Relaxed structures: CrRh4

In CrRh4, every Cr atom was replaced by V, Mn or W. Each began in the structure of CrRh4, and the atoms and the lattice relaxed within its symmetry.

CrRh4 (I4/m), spin-polarized, relaxed in AM05 (VASP):
{"group": "I4/m", "cell": {"a": 5.897, "c": 3.742}, "sites": [["Cr", "2a", 0, 0, 0], ["Rh", "8h", 0.1029, 0.7028, 0.5]]}

CrRh4 (I4/m), spin-polarized, relaxed in rMS-RPBEl (VASP):
{"group": "I4/m", "cell": {"a": 5.975, "c": 3.797}, "sites": [["Cr", "2a", 0, 0, 0], ["Rh", "8h", 0.1018, 0.7004, 0.5]]}

CrRh4 (I4/m), spin-polarized, relaxed in WC (SIESTA):
{"group": "I4/m", "cell": {"a": 5.952, "c": 3.78}, "sites": [["Cr", "2a", 0, 0, 0], ["Rh", "8h", 0.1025, 0.7018, 0.5]]}

VRh4 (I4/m), relaxed in PBEsol (our DFT code):
{"group": "I4/m", "cell": {"a": 5.926, "c": 3.797}, "sites": [["Rh", "8h", 0.1035, 0.7009, 0.5], ["V", "2a", 0, 0, 0]]}

VRh4 (I4/m), relaxed in rMS-RPBEl (VASP):
{"group": "I4/m", "cell": {"a": 5.956, "c": 3.823}, "sites": [["Rh", "8h", 0.1037, 0.7003, 0.5], ["V", "2a", 0, 0, 0]]}

MnRh4 (I4/m), spin-polarized, not the ground state, relaxed in PBEsol (our DFT code):
{"group": "I4/m", "cell": {"a": 5.931, "c": 3.769}, "sites": [["Mn", "2a", 0, 0, 0], ["Rh", "8h", 0.1017, 0.7006, 0.5]]}

MnRh4 (I4/m), spin-polarized, not the ground state, relaxed in rMS-RPBEl (VASP):
{"group": "I4/m", "cell": {"a": 5.986, "c": 3.823}, "sites": [["Mn", "2a", 0, 0, 0], ["Rh", "8h", 0.1017, 0.6979, 0.5]]}

WRh4 (I4/m), relaxed in AM05 (VASP):
{"group": "I4/m", "cell": {"a": 5.994, "c": 3.813}, "sites": [["Rh", "8h", 0.1032, 0.7025, 0.5], ["W", "2a", 0, 0, 0]]}

WRh4 (I4/m), relaxed in rMS-RPBEl (VASP):
{"group": "I4/m", "cell": {"a": 6.045, "c": 3.845}, "sites": [["Rh", "8h", 0.1035, 0.7023, 0.5], ["W", "2a", 0, 0, 0]]}

WRh4 (I4/m), relaxed in WC (SIESTA):
{"group": "I4/m", "cell": {"a": 6.041, "c": 3.844}, "sites": [["Rh", "8h", 0.1031, 0.7019, 0.5], ["W", "2a", 0, 0, 0]]}

WRh4 (I4/m), held on the lattice of CrRh4, relaxed in r2SCAN (our DFT code):
{"group": "I4/m", "cell": {"a": 5.987, "c": 3.805}, "sites": [["Rh", "8h", 0.1034, 0.702, 0.5], ["W", "2a", 0, 0, 0]]}

WRh4 (I4/m), held on the lattice of CrRh4, relaxed in PBEsol (our DFT code):
{"group": "I4/m", "cell": {"a": 5.92, "c": 3.757}, "sites": [["Rh", "8h", 0.1025, 0.7017, 0.5], ["W", "2a", 0, 0, 0]]}

WRh4 (I4/m), held on the lattice of CrRh4, relaxed in rMS-RPBEl (VASP):
{"group": "I4/m", "cell": {"a": 5.975, "c": 3.797}, "sites": [["Rh", "8h", 0.1031, 0.7018, 0.5], ["W", "2a", 0, 0, 0]]}
